Trigonal MnRuPt4Al2 from first principles

The starting structure is that of MnAu2Al (Fm-3m), with Au replaced by Pt and half of the Mn replaced by Ru in one ordered arrangement.

How was it computed?
VASP relaxed the cell in PBEsol, with PBE PAW potentials (Al, Mn_pv, Ru_pv, Pt), a 500 eV cutoff, Gaussian smearing of 0.1 eV. That geometry also served for r2SCAN (VASP). A copy was also relaxed with the machine-learned potential PET-OMat-S.

Computing times, on virtual CPUs of a shared server
Method | k-points | One run
PBEsol (VASP) | 9×9×9 | 5.4 min on 6 CPUs
r2SCAN (VASP) | 9×9×9 | 7.6 min on 8 CPUs
PET-OMat-S | n/a | under 1 s on 1 CPU
One run is the wall time to compute the 8-atom cell from scratch, at fixed geometry with those k-points, plus any analysis of its bands, orbitals and charges, which differs between methods.

A machine-learned potential finds that this structure, once disturbed, distorts and gains at least 103 meV per atom. The density of states is a broadened average over interpolated bands, and can be 20% or more from the value at the Fermi level itself. The formation energy's elemental references include antiferromagnetic fcc Mn. The spins were started parallel, and another order may lie lower.

Where are the atoms?
{"space_group": "R-3m (No. 166, hexagonal axes)", "abc_angstrom": [4.286, 4.286, 21.818], "angles": [90, 90, 120], "sites": [["Al", "6c", 0, 0, 0.2587], ["Mn", "3b", 0, 0, 0.5], ["Ru", "3a", 0, 0, 0], ["Pt", "6c", 0, 0, 0.3867], ["Pt", "6c", 0, 0, 0.1274]]}

What does the calculation predict?
Property | Method and value
Formation energy (eV/atom) | PET-OMat-S gives −0.477
Spin moment per atom (μB) | r2SCAN gives 0.59
Volume per atom (Å³) | PET-OMat-S gives 15.01
Density of states at E_F (states/eV per atom) | r2SCAN gives 0.69

What is known of its stability?
At 0 K, PET-OMat-S finds it unstable against strain.